Crystal record: ZrWSn2Se4S4 (C2/m)

This crystal was derived from ZrWSn2S8 (C2/m; itself made from SnS2 by substitution) by making a 1 + 1 superlattice of S and Se (010) planes ({11-20} on the underlying hexagonal axes).

We optimised the atoms and lattice with plane-wave r2SCAN in VASP, keeping the symmetry. We then ran PBEsol (VASP) on the result. For comparison we relaxed it with LDA (GPAW) and the machine-learned potential PET-OMat-S.

Computing times, on virtual CPUs of a shared server
Method | k-points | One run
r2SCAN (VASP) | 6×5×5 | not given
r2SCAN (GPAW) | 6×5×5 | 8.2 min on 8 CPUs
LDA (GPAW) | 6×5×5 | 3 min on 8 CPUs
PBEsol (VASP) | 6×5×5 | not given
MS2 (GPAW) | 6×5×5 | 8.8 min on 8 CPUs
HSE03 (VASP) | 3×3×3 | not given
PET-OMat-S | n/a | under 1 s on 1 CPU
One run is the wall time to compute the 12-atom cell from scratch, at fixed geometry with those k-points, plus any analysis of its bands, orbitals and charges, which differs between methods.

The density of states is a broadened average over interpolated bands, and can be 20% or more from the value at the Fermi level itself. The formation energy's elemental references include the S8 molecule.

The crystal is monoclinic (C2/m). Its primitive cell in POSCAR format:
ZrWSn2Se4S4
1.0
-0.1212 7.2362 0
-5.3549 -3.6015 3.8815
5.3549 3.6015 3.8815
Se S Zr Sn W
4 4 1 2 1
Direct
0.7473 0.7341 0.2659
0.2291 0.7497 0.2503
0.2527 0.2659 0.7341
0.7709 0.2503 0.7497
0.2724 0.729 0.7157
0.2724 0.2843 0.271
0.7276 0.271 0.2843
0.7276 0.7157 0.729
0 0.5 0.5
0.5 0.5 0
0.5 0 0.5
0.5 0.5 0.5

At 0 K, PET-OMat-S finds a vibration that is very soft or unstable.

Property | r2SCAN | LDA | PET-OMat-S | PBEsol
Formation energy (eV/atom) | −0.712 | −0.667 | −0.615 | n/a
Volume per atom (Å³) | 25.35 | 23.38 | 26.06 | n/a
Bulk modulus (GPa) | n/a | n/a | 30 | n/a
Density of states within 0.4 eV of E_F (states/eV per atom) | 0.39 | 0.43 | n/a | 0.44

It has no band gap in r2SCAN, and the states at the Fermi level are mainly W d and Se p.